Relaxed structures: Hf2Pd2Cu2InGa

One point defect at a time was put into Hf2Pd2Cu2InGa: Hf-on-Cu antisite; In-on-Ga antisite; Hf vacancy (14-fold site). The perfect cell has 32 atoms. Its lattice was held, and the atoms relaxed.

A neutral Hf-on-Cu antisite in Hf2Pd2Cu2InGa (P-4m2), 32-atom cell, relaxed in r2SCAN:
32
Lattice="0 8.9566 0 -8.9566 0 0 4.4783 4.4783 6.4318" pbc="T T T"
In -6.792 6.717 0.048
In -2.165 6.717 0.048
Hf -4.478 0.082 0.084
Hf -4.478 4.396 0.084
Pd -4.478 6.717 1.607
Pd -4.478 2.239 1.667
Pd 0 2.239 1.718
Cu -6.767 4.5 1.684
Cu -2.19 4.5 1.684
Pd 0 6.717 1.737
Cu -6.767 8.935 1.684
Cu -2.19 8.935 1.684
Hf -6.617 2.239 3.148
Hf -2.339 2.239 3.148
Ga -4.478 4.518 3.242
Ga 0 4.524 3.176
Hf -6.687 6.717 3.234
Hf -2.269 6.717 3.234
Ga -4.478 8.917 3.242
Ga 0 8.911 3.176
Pd -2.194 4.436 4.739
Pd 2.195 4.436 4.739
Cu -4.478 6.717 4.748
Cu 0 6.717 4.72
Pd -2.194 8.999 4.739
Pd 2.195 8.999 4.739
Cu -4.478 11.196 4.773
Hf 0 11.196 4.769
Hf -4.478 4.494 6.405
In -2.277 6.717 6.401
In 2.277 6.717 6.401
Hf -4.478 8.941 6.405

A neutral Hf-on-Cu antisite in Hf2Pd2Cu2InGa (P-4m2), 32-atom cell, relaxed in PBEsol:
32
Lattice="0 8.9088 0 -8.9088 0 0 4.4544 4.4544 6.3971" pbc="T T T"
In -6.758 6.682 0.047
In -2.151 6.682 0.047
Hf -4.454 0.079 0.076
Hf -4.454 4.376 0.076
Pd -4.454 6.682 1.598
Pd -4.454 2.227 1.662
Pd 0 2.227 1.703
Cu -6.724 4.474 1.675
Cu -2.185 4.474 1.675
Pd 0 6.682 1.728
Cu -6.724 8.89 1.675
Cu -2.185 8.89 1.675
Hf -6.593 2.227 3.135
Hf -2.316 2.227 3.135
Ga -4.454 4.494 3.223
Ga 0 4.498 3.16
Hf -6.651 6.682 3.215
Hf -2.257 6.682 3.215
Ga -4.454 8.869 3.223
Ga 0 8.866 3.16
Pd -2.188 4.416 4.716
Pd 2.188 4.416 4.716
Cu -4.454 6.682 4.726
Cu 0 6.682 4.691
Pd -2.188 8.947 4.716
Pd 2.188 8.947 4.716
Cu -4.454 11.136 4.737
Hf 0 11.136 4.749
Hf -4.454 4.467 6.374
In -2.262 6.682 6.368
In 2.262 6.682 6.368
Hf -4.454 8.896 6.374

A neutral In-on-Ga antisite in Hf2Pd2Cu2InGa (P-4m2), 32-atom cell, relaxed in r2SCAN:
{"group": "I-4m2", "cell": {"a": 8.957, "c": 12.864}, "sites": [["Cu", "8i", 0, 0.2501, 0.6194], ["Cu", "8i", 0, 0.2584, 0.1203], ["Ga", "2b", 0, 0, 0.5], ["Ga", "4f", 0, 0.5, 0.0009], ["Hf", "2c", 0, 0.5, 0.25], ["Hf", "2d", 0, 0.5, 0.75], ["Hf", "4e", 0, 0, 0.25], ["Hf", "8g", 0.2487, 0.2487, 0.5], ["In", "2a", 0, 0, 0], ["In", "8h", 0.2496, 0.2504, 0.25], ["Pd", "8i", 0, 0.249, 0.3811], ["Pd", "8i", 0, 0.2583, 0.8792]]}

A neutral In-on-Ga antisite in Hf2Pd2Cu2InGa (P-4m2), 32-atom cell, relaxed in PBEsol:
{"group": "I-4m2", "cell": {"a": 8.909, "c": 12.794}, "sites": [["Cu", "8i", 0, 0.2499, 0.6193], ["Cu", "8i", 0, 0.2585, 0.1204], ["Ga", "2b", 0, 0, 0.5], ["Ga", "4f", 0, 0.5, 0.0009], ["Hf", "2c", 0, 0.5, 0.25], ["Hf", "2d", 0, 0.5, 0.75], ["Hf", "4e", 0, 0, 0.2497], ["Hf", "8g", 0.2489, 0.2489, 0.5], ["In", "2a", 0, 0, 0], ["In", "8h", 0.2496, 0.2504, 0.25], ["Pd", "8i", 0, 0.2489, 0.3811], ["Pd", "8i", 0, 0.2583, 0.8791]]}

A neutral Hf vacancy (14-fold site) in Hf2Pd2Cu2InGa (P-4m2), 32-atom cell, relaxed in r2SCAN:
{"group": "I-4m2", "cell": {"a": 8.957, "c": 12.864}, "sites": [["Cu", "8i", 0, 0.1444, 0.9175], ["Cu", "8i", 0, 0.2569, 0.3656], ["Ga", "2c", 0, 0.5, 0.25], ["Ga", "2d", 0, 0.5, 0.75], ["Ga", "4e", 0, 0, 0.2564], ["Hf", "2b", 0, 0, 0.5], ["Hf", "4f", 0, 0.5, 0.5098], ["Hf", "8h", 0.2401, 0.2599, 0.75], ["In", "8g", 0.2472, 0.2472, 0.5], ["Pd", "8i", 0, 0.251, 0.6305], ["Pd", "8i", 0, 0.2598, 0.133]]}

A neutral Hf vacancy (14-fold site) in Hf2Pd2Cu2InGa (P-4m2), 32-atom cell, relaxed in PBEsol:
{"group": "I-4m2", "cell": {"a": 8.909, "c": 12.794}, "sites": [["Cu", "8i", 0, 0.1463, 0.9163], ["Cu", "8i", 0, 0.2575, 0.3656], ["Ga", "2c", 0, 0.5, 0.25], ["Ga", "2d", 0, 0.5, 0.75], ["Ga", "4e", 0, 0, 0.2563], ["Hf", "2b", 0, 0, 0.5], ["Hf", "4f", 0, 0.5, 0.5102], ["Hf", "8h", 0.2401, 0.2599, 0.75], ["In", "8g", 0.2473, 0.2473, 0.5], ["Pd", "8i", 0, 0.2498, 0.6301], ["Pd", "8i", 0, 0.2599, 0.1329]]}
